Relaxed structures: Fe

In pure Fe, every Fe atom was replaced by Co or Ni. Each began in the structure of Fe, and the atoms and the lattice relaxed within its symmetry.

Ni (Im-3m), unstable to distortion according to a learned potential, relaxed in LDA (VASP):
{"group": "Im-3m", "cell": {"a": 2.719}, "sites": [["Ni", "2a", 0, 0, 0]]}
